Relaxed structures: Co2HfSi2

In Co2HfSi2, one Hf atom in 5 was replaced by Na, Y or Bi. All runs used one cell of 25 atoms, in which the atoms and the lattice relaxed.

Na substituting for Hf in Co2HfSi2 (I4/mmm), 1 in 5, relaxed in r2SCAN:
{"group": "I4/m", "cell": {"a": 8.324, "c": 9.542}, "sites": [["Co", "4d", 0, 0.5, 0.25], ["Co", "16i", 0.1006, 0.2019, 0.2509], ["Hf", "8h", 0.1014, 0.7008, 0.5], ["Na", "2a", 0, 0, 0], ["Si", "4e", 0, 0, 0.3768], ["Si", "16i", 0.0996, 0.7, 0.1232]]}

Na substituting for Hf in Co2HfSi2 (I4/mmm), 1 in 5, relaxed in PBEsol:
{"group": "I4/m", "cell": {"a": 8.296, "c": 9.534}, "sites": [["Co", "4d", 0, 0.5, 0.25], ["Co", "16i", 0.1005, 0.2017, 0.2509], ["Hf", "8h", 0.1012, 0.7006, 0.5], ["Na", "2a", 0, 0, 0], ["Si", "4e", 0, 0, 0.3774], ["Si", "16i", 0.0999, 0.6998, 0.1228]]}

Na substituting for Hf in Co2HfSi2 (I4/mmm), 1 in 5, relaxed in r2SCAN+SOC:
{"group": "I4/m", "cell": {"a": 8.324, "c": 9.536}, "sites": [["Co", "4d", 0, 0.5, 0.25], ["Co", "16i", 0.1006, 0.2019, 0.251], ["Hf", "8h", 0.1012, 0.7007, 0.5], ["Na", "2a", 0, 0, 0], ["Si", "4e", 0, 0, 0.3768], ["Si", "16i", 0.0996, 0.7001, 0.1232]]}

Y substituting for Hf in Co2HfSi2 (I4/mmm), 1 in 5, relaxed in r2SCAN:
{"group": "I4/m", "cell": {"a": 8.344, "c": 9.562}, "sites": [["Co", "4d", 0, 0.5, 0.25], ["Co", "16i", 0.1005, 0.2011, 0.25], ["Hf", "8h", 0.1021, 0.7018, 0.5], ["Si", "4e", 0, 0, 0.3768], ["Si", "16i", 0.1005, 0.6971, 0.123], ["Y", "2a", 0, 0, 0]]}

Y substituting for Hf in Co2HfSi2 (I4/mmm), 1 in 5, relaxed in PBEsol:
{"group": "I4/m", "cell": {"a": 8.317, "c": 9.541}, "sites": [["Co", "4d", 0, 0.5, 0.25], ["Co", "16i", 0.1005, 0.201, 0.2502], ["Hf", "8h", 0.102, 0.7014, 0.5], ["Si", "4e", 0, 0, 0.3772], ["Si", "16i", 0.1004, 0.6975, 0.1226], ["Y", "2a", 0, 0, 0]]}

Y substituting for Hf in Co2HfSi2 (I4/mmm), 1 in 5, relaxed in r2SCAN+SOC:
{"group": "I4/m", "cell": {"a": 8.344, "c": 9.557}, "sites": [["Co", "4d", 0, 0.5, 0.25], ["Co", "16i", 0.1005, 0.2011, 0.2501], ["Hf", "8h", 0.102, 0.7019, 0.5], ["Si", "4e", 0, 0, 0.3768], ["Si", "16i", 0.1005, 0.6971, 0.123], ["Y", "2a", 0, 0, 0]]}

Bi substituting for Hf in Co2HfSi2 (I4/mmm), 1 in 5, relaxed in r2SCAN:
{"group": "I4/m", "cell": {"a": 8.392, "c": 9.554}, "sites": [["Bi", "2a", 0, 0, 0], ["Co", "4d", 0, 0.5, 0.25], ["Co", "16i", 0.0996, 0.2009, 0.2463], ["Hf", "8h", 0.1034, 0.7029, 0.5], ["Si", "4e", 0, 0, 0.3768], ["Si", "16i", 0.1037, 0.6925, 0.1237]]}

Bi substituting for Hf in Co2HfSi2 (I4/mmm), 1 in 5, relaxed in PBEsol:
{"group": "I4/m", "cell": {"a": 8.38, "c": 9.511}, "sites": [["Bi", "2a", 0, 0, 0], ["Co", "4d", 0, 0.5, 0.25], ["Co", "16i", 0.0994, 0.2007, 0.2458], ["Hf", "8h", 0.1033, 0.7024, 0.5], ["Si", "4e", 0, 0, 0.3768], ["Si", "16i", 0.1041, 0.6923, 0.1238]]}

Bi substituting for Hf in Co2HfSi2 (I4/mmm), 1 in 5, relaxed in r2SCAN+SOC:
{"group": "I4/m", "cell": {"a": 8.396, "c": 9.548}, "sites": [["Bi", "2a", 0, 0, 0], ["Co", "4d", 0, 0.5, 0.25], ["Co", "16i", 0.0996, 0.2009, 0.2462], ["Hf", "8h", 0.1034, 0.7033, 0.5], ["Si", "4e", 0, 0, 0.3768], ["Si", "16i", 0.1038, 0.6923, 0.1238]]}
